Relaxed structures: GeSi3C3Sn

A uniaxial stress strained GeSi3C3Sn along [1-100]. Positive strain is tensile. Indices refer to the conventional cell of the ordered crystal (P3m1). The atoms and the rest of the lattice relaxed, so that the only stress is the imposed one.

GeSi3C3Sn (P3m1), relaxed in PBEsol (GPAW):
{"group": "P3m1", "cell": {"a": 3.35, "c": 11.458}, "sites": [["C", "1a", 0, 0, 0.993], ["C", "1b", "1/3", "2/3", 0.7787], ["C", "1c", "2/3", "1/3", 0.2063], ["Ge", "1a", 0, 0, 0.5071], ["Si", "1a", 0, 0, 0.8283], ["Si", "1b", "1/3", "2/3", 0.6138], ["Si", "1c", "2/3", "1/3", 0.0425], ["Sn", "1a", 0, 0, 0.2782]]}

GeSi3C3Sn (P3m1), -1% uniaxial strain along [1-100], relaxed in PBEsol (GPAW) (doubtful):
{"group": "Cm", "cell": {"a": 5.748, "b": 3.357, "c": 11.482, "beta": 90.98}, "sites": [["C", "2a", 0.0022, 0, 0.9928], ["C", "2a", 0.1755, 0.5, 0.206], ["C", "2a", 0.3283, 0, 0.7787], ["Ge", "2a", 0.4881, 0.5, 0.5066], ["Si", "2a", 0.1701, 0.5, 0.0428], ["Si", "2a", 0.3264, 0, 0.6139], ["Si", "2a", 0.4964, 0.5, 0.8284], ["Sn", "2a", 0.0129, 0, 0.2787]]}

GeSi3C3Sn (P3m1), -0.5% uniaxial strain along [1-100], relaxed in PBEsol (GPAW) (doubtful):
{"group": "Cm", "cell": {"a": 5.777, "b": 3.354, "c": 11.472, "beta": 90.77}, "sites": [["C", "2a", 0.0018, 0, 0.9929], ["C", "2a", 0.1742, 0.5, 0.2062], ["C", "2a", 0.329, 0, 0.7787], ["Ge", "2a", 0.4908, 0.5, 0.5067], ["Si", "2a", 0.1696, 0.5, 0.0427], ["Si", "2a", 0.3274, 0, 0.6138], ["Si", "2a", 0.497, 0.5, 0.8284], ["Sn", "2a", 0.0102, 0, 0.2785]]}

GeSi3C3Sn (P3m1), +0.5% uniaxial strain along [1-100], relaxed in PBEsol (GPAW) (doubtful):
{"group": "Cm", "cell": {"a": 5.835, "b": 3.348, "c": 11.443, "beta": 90.4}, "sites": [["C", "2a", 0.1698, 0.5, 0.2214], ["C", "2a", 0.3282, 0, 0.7935], ["C", "2a", 0.499, 0.5, 0.0069], ["Ge", "2a", 0.004, 0, 0.4926], ["Si", "2a", 0.0021, 0, 0.1719], ["Si", "2a", 0.1708, 0.5, 0.3866], ["Si", "2a", 0.3313, 0, 0.9575], ["Sn", "2a", 0.4949, 0.5, 0.7217]]}

GeSi3C3Sn (P3m1), +1% uniaxial strain along [1-100], relaxed in PBEsol (GPAW):
{"group": "Cm", "cell": {"a": 5.864, "b": 3.348, "c": 11.41, "beta": 90.02}, "sites": [["C", "2a", 0.0001, 0, 0.9932], ["C", "2a", 0.1676, 0.5, 0.7784], ["C", "2a", 0.3323, 0, 0.2071], ["Ge", "2a", 0.4981, 0.5, 0.5079], ["Si", "2a", 0.0006, 0, 0.8278], ["Si", "2a", 0.1676, 0.5, 0.6126], ["Si", "2a", 0.333, 0, 0.0425], ["Sn", "2a", 0.0006, 0, 0.2785]]}

GeSi3C3Sn (P3m1), +1% uniaxial strain along [1-100], other dimensions held, relaxed in PBEsol (GPAW):
{"group": "Cm", "cell": {"a": 5.864, "b": 3.352, "c": 11.449, "beta": 90.0}, "sites": [["C", "2a", 0, 0, 0.0069], ["C", "2a", 0.1674, 0.5, 0.2216], ["C", "2a", 0.3324, 0, 0.7931], ["Ge", "2a", 0.4985, 0.5, 0.4921], ["Si", "2a", 0.0004, 0, 0.172], ["Si", "2a", 0.1676, 0.5, 0.3871], ["Si", "2a", 0.3331, 0, 0.9574], ["Sn", "2a", 0.0005, 0, 0.7217]]}
